Tetragonal Ca6GaAl from first principles

The starting structure is a calculated one from the Alexandria database (agm005823559).

We optimised the atoms and lattice with plane-wave r2SCAN in our DFT code, keeping the symmetry. We then ran the hybrid HSE06 (our DFT code) on the result. For comparison we relaxed it with PBEsol (our DFT code) and the machine-learned potential MACE-MPA-0.

Computing times, on virtual CPUs of a shared AMD EPYC server
Method | k-points | One run
r2SCAN (our DFT code) | 7×7×7 | 72 s on 1 CPU
r2SCAN (VASP) | 7×7×7 | not given
PBEsol (our DFT code) | 7×7×7 | 44 s on 1 CPU
r2SCAN (our DFT code, second run) | 7×7×7 | 1.8 min on 2 CPUs
HSE06 (our DFT code) | 7×7×7 | 47 s on 12 CPUs
HISS (our DFT code) | 7×7×7 | 37 s on 12 CPUs
MACE-MPA-0 | n/a | under 1 s on 1 CPU
One run is the wall time to compute the 8-atom cell from scratch, at fixed geometry with those k-points, plus any analysis of its bands, orbitals and charges, which differs between methods.

HSE06 tends to make a metal's bands too wide and its moments too large, so a GGA is often nearer to measurement. The density of states is a broadened average over interpolated bands, and can be 20% or more from the value at the Fermi level itself.

Tetragonal, I4/mmm (No. 139), with a = 5.316 Å, c = 19.104 Å
Al 2b (0, 0, 1/2)
Ca 4e (0, 0, 0.2510), 8g (0, 1/2, 0.0933)
Ga 2a (0, 0, 0)

Formation energy (eV/atom): r2SCAN gives −0.182, PBEsol gives −0.168, MACE-MPA-0 gives −0.174
Volume per atom (Å³): r2SCAN gives 33.74, PBEsol gives 32.22, MACE-MPA-0 gives 33.43
Bulk modulus (GPa): PBEsol gives 25, MACE-MPA-0 gives 22
Density of states at E_F (states/eV per atom): r2SCAN gives 0.70, HSE06 gives 0.56, PBEsol gives 0.79
Shear modulus (GPa): PBEsol gives 18, MACE-MPA-0 gives 16
Debye temperature from elasticity (K): PBEsol gives 298, MACE-MPA-0 gives 278
Highest phonon at Γ (cm⁻¹): PBEsol gives 226, MACE-MPA-0 gives 193

It has no band gap in r2SCAN. It has none in HSE06 or HISS either.

At 0 K, PBEsol finds no imaginary vibration at the zone centre.